Sr6Ca2N4Se (R3m)

This crystal was built from Ca8N4Se (F-43m) by replacing 75% of the Ca by Sr in an ordered pattern.

Method
The geometry is from HSE06 (our DFT code, 420 eV cutoff) under symmetry constraints. Single-point runs followed with OFR2 (VASP). Values from r2SCAN (our DFT code) and the machine-learned potential PET-OMat-S follow a separate relaxation.

Computing times, on virtual CPUs of a shared Intel Xeon server
Method | k-points | One run
HSE06 (our DFT code) | 4×4×4 | 2.9 min on 4 CPUs
HSE06 (VASP) | 2×2×2 | not given
r2SCAN (our DFT code) | 4×4×4 | 2.8 min on 1 CPU
OFR2 (VASP) | 4×4×4 | not given
r2SCAN+D3(BJ)-ATM (our DFT code) | 4×4×4 | 2.6 min on 1 CPU
PET-OMat-S | n/a | 1.4 s on 1 CPU
One run is the wall time to compute the 13-atom cell from scratch, at fixed geometry with those k-points, plus any analysis of its bands, orbitals and charges, which differs between methods. Semilocal runs correct the energies, forces and stresses of HSE06 (VASP) for a coarse k-mesh, and a single run's time leaves them out.

OFR2 is an orbital-free form of r2SCAN, made for metals, which takes the density's Laplacian in place of the kinetic energy density. OFR2 typically makes a semiconductor's gap 1.0 eV too narrow.

Properties
Property | HSE06 | r2SCAN | PET-OMat-S | OFR2
Band gap (eV) | 0.72 | 0.48 | n/a | 0.38
Formation energy (eV/atom) | −0.746 | −0.916 | −0.782 | n/a
Volume per atom (Å³) | 26.71 | 26.76 | 27.08 | n/a
Harmonic-mean electron mass (m_e) | n/a | 1.285 | n/a | n/a

In HSE06 the gap is nearly direct; the conduction edge is mainly Sr d, N p and Sr p.

Stability
At 0 K, PBEsol in our DFT code finds almost no stiffness against one strain.

Structure
The crystal is trigonal, R3m (No. 160, hexagonal axes), with a = 7.766 Å, c = 19.946 Å. Its sites are N 9b (0.1691, 0.3382, 0.2070), 3a (0, 0, 0.3724); Sr 9b (0.2913, 0.1457, 0.2852), 9b (0.0376, 0.5188, 0.1252); Ca 3a (0, 0, 0.1579), 3a (0, 0, 0.5946); Se 3a (0, 0, 0.0232).